Crystal record: Ge3Pb4C3 (R3m)

This crystal was built from Ge3Si4C3 (R3m; itself made from Si by substitution) by replacing Si by Pb.

How was it computed?
The geometry is from r2SCAN (VASP, 520 eV cutoff) under symmetry constraints. Values from PBEsol (VASP) and the machine-learned potential PET-MAD-S 1.6 follow a separate relaxation.

Computing times, on virtual CPUs of a shared AMD EPYC server
Method | k-points | One run
r2SCAN (VASP) | 10×10×10 | 3.8 min on 16 CPUs
PBEsol (VASP) | 10×10×10 | 3.6 min on 8 CPUs
TASK (VASP) | 10×10×10 | 4.6 min on 12 CPUs
MS2 (VASP) | 10×10×10 | 27 min on 12 CPUs
PET-MAD-S 1.6 | n/a | under 1 s on 1 CPU
One run is the wall time to compute the 10-atom cell from scratch, at fixed geometry with those k-points, plus any analysis of its bands, orbitals and charges, which differs between methods.

A machine-learned potential finds that this structure, once disturbed, distorts and gains at least 57 meV per atom. The formation energy's elemental references include diamond-cubic C. The density of states is a broadened average over interpolated bands, and can be 20% or more from the value at the Fermi level itself.

What does the calculation predict?
Method | Formation energy (eV/atom) | Volume per atom (Å³) | Density of states at E_F (states/eV per atom)
r2SCAN | 0.685 | 21.93 | 0.34
PBEsol | 0.689 | 21.03 | 0.36
PET-MAD-S 1.6 | 0.728 | 21.91 | n/a

It has no band gap in r2SCAN, and the states at the Fermi level are mainly Pb p and Ge p.

What is known of its stability?
At 0 K, PET-MAD-S 1.6 finds a vibration that is very soft or unstable. In r2SCAN it is unstable against its elements.

Where are the atoms?
{"space_group": "R3m (No. 160, hexagonal axes)", "abc_angstrom": [3.392, 3.392, 66.032], "angles": [90, 90, 120], "sites": [["C", "3a", 0, 0, 0.326], ["C", "3a", 0, 0, 0.0892], ["C", "3a", 0, 0, 0.3458], ["Pb", "3a", 0, 0, 0.9707], ["Pb", "3a", 0, 0, 0.911], ["Pb", "3a", 0, 0, 0.4974], ["Pb", "3a", 0, 0, 0.7004], ["Ge", "3a", 0, 0, 0.5429], ["Ge", "3a", 0, 0, 0.1199], ["Ge", "3a", 0, 0, 0.7468]]}